Relaxed structures: GeSi5

Biaxial strain was applied to GeSi5 in the (100) plane. Positive strain is tensile. Indices refer to the conventional cell of the ordered crystal (C2/m). On the hexagonal axes of the simpler crystal in which Si and Ge aren't told apart, (100) is of the type {10-12}. The atoms and the rest of the lattice relaxed, so that the only stress is the imposed one.

GeSi5 (C2/m), +1.2% biaxial strain in the (100) plane, relaxed in PBEsol (VASP):
{"group": "C2/m", "cell": {"a": 14.276, "b": 3.901, "c": 9.328, "beta": 106.42}, "sites": [["Ge", "4i", 0.1984, 0.5, 0.9636], ["Si", "4i", 0.0347, 0, 0.6305], ["Si", "4i", 0.0749, 0.5, 0.0936], ["Si", "4i", 0.089, 0, 0.2435], ["Si", "4i", 0.1309, 0.5, 0.6971], ["Si", "4i", 0.2433, 0, 0.4247]]}

GeSi5 (C2/m), +2.4% biaxial strain in the (100) plane, relaxed in PBEsol (VASP):
{"group": "C2/m", "cell": {"a": 14.179, "b": 3.947, "c": 9.439, "beta": 106.85}, "sites": [["Ge", "4i", 0.1984, 0.5, 0.9635], ["Si", "4i", 0.0347, 0, 0.6303], ["Si", "4i", 0.0752, 0.5, 0.0946], ["Si", "4i", 0.0887, 0, 0.2425], ["Si", "4i", 0.1308, 0.5, 0.6972], ["Si", "4i", 0.2436, 0, 0.4257]]}

GeSi5 (C2/m), +3.6% biaxial strain in the (100) plane, relaxed in PBEsol (VASP):
{"group": "C2/m", "cell": {"a": 14.095, "b": 3.993, "c": 9.55, "beta": 107.24}, "sites": [["Ge", "4i", 0.1984, 0.5, 0.9633], ["Si", "4i", 0.0347, 0, 0.6301], ["Si", "4i", 0.0755, 0.5, 0.0953], ["Si", "4i", 0.0883, 0, 0.2418], ["Si", "4i", 0.1307, 0.5, 0.6974], ["Si", "4i", 0.244, 0, 0.4264]]}

GeSi5 (C2/m), +3.6% biaxial strain in the (100) plane, other dimensions held, relaxed in PBEsol (VASP):
{"group": "C2/m", "cell": {"a": 14.403, "b": 3.993, "c": 9.55, "beta": 106.58}, "sites": [["Ge", "4i", 0.1985, 0.5, 0.9634], ["Si", "4i", 0.0347, 0, 0.6301], ["Si", "4i", 0.0749, 0.5, 0.094], ["Si", "4i", 0.0889, 0, 0.243], ["Si", "4i", 0.1307, 0.5, 0.6972], ["Si", "4i", 0.2434, 0, 0.4252]]}
